Relaxed structures: WMoTe4

In a sheet of WMoTe4, one Te atom in 24 (site 2 of 4) was replaced by Cl or Sb. All runs used one cell of 36 atoms, in which the atoms and the in-plane lattice relaxed.

Cl substituting for Te (site 2 of 4) in a sheet of WMoTe4, 1 in 24, relaxed in PBE:
36
Lattice="10.448 6.3311 0 -10.448 6.3311 0 0 0 17.1541" pbc="T T F"
Te -6.964 4.43 6.514
Te -3.505 4.452 6.517
Te -0.048 4.461 6.487
Te 3.531 4.461 6.487
Te 6.988 4.452 6.517
Te -0.001 10.761 6.514
Te -1.754 1.32 7.111
Te 1.741 1.34 7.099
Te 1.741 7.599 7.148
Te -5.211 7.651 7.111
Te -1.772 7.65 7.082
Te 5.255 7.65 7.082
Mo 1.741 3.851 8.419
Mo -5.229 3.8 8.506
Mo -1.782 3.792 8.496
Mo 5.265 3.792 8.496
Mo -1.737 10.132 8.506
Mo 1.741 10.141 8.486
W -0.147 6.088 8.645
W 3.629 6.088 8.645
W -6.968 6.087 8.682
W -3.497 6.073 8.71
W 6.979 6.073 8.71
W 0.003 12.418 8.682
Te 0.019 2.254 10.046
Te 3.463 2.254 10.046
Te -3.485 2.216 10.099
Te -3.481 8.547 10.099
Te -0.006 8.551 10.074
Te 3.489 8.551 10.074
Cl 1.741 5.506 10.194
Te -1.745 5.413 10.702
Te 5.228 5.413 10.702
Te -8.707 5.45 10.666
Te -5.245 5.461 10.683
Te 8.727 5.461 10.683

Sb substituting for Te (site 2 of 4) in a sheet of WMoTe4, 1 in 24, relaxed in PBE:
36
Lattice="10.3745 6.3493 0 -10.3745 6.3493 0 0 0 17.1541" pbc="T T F"
Te -6.92 4.463 6.505
Te -3.463 4.463 6.494
Te -0.005 4.457 6.46
Te 3.463 4.457 6.46
Te 6.922 4.463 6.494
Te 0.004 10.812 6.505
Te -1.724 1.332 7.096
Te 1.729 1.325 7.09
Te -5.192 7.681 7.096
Te -1.729 7.681 7.091
Te 1.729 7.682 7.065
Te 5.187 7.681 7.091
Mo 1.729 3.83 8.447
Mo -5.186 3.816 8.481
Mo -1.719 3.823 8.467
Mo 5.177 3.823 8.467
Mo -1.73 10.166 8.481
Mo 1.729 10.161 8.488
W -6.918 6.096 8.688
W -3.461 6.1 8.675
W 0.02 6.1 8.653
W 3.438 6.1 8.653
W 6.919 6.1 8.675
W 0.002 12.446 8.688
Te -3.454 2.231 10.061
Te 0.013 2.253 10.059
Te 3.445 2.253 10.059
Te 0.015 8.544 10.063
Te 3.443 8.544 10.063
Te -3.462 8.58 10.061
Te -8.645 5.463 10.677
Te -5.176 5.461 10.671
Te -1.691 5.466 10.654
Sb 1.729 5.466 10.725
Te 5.149 5.466 10.654
Te 8.634 5.461 10.671
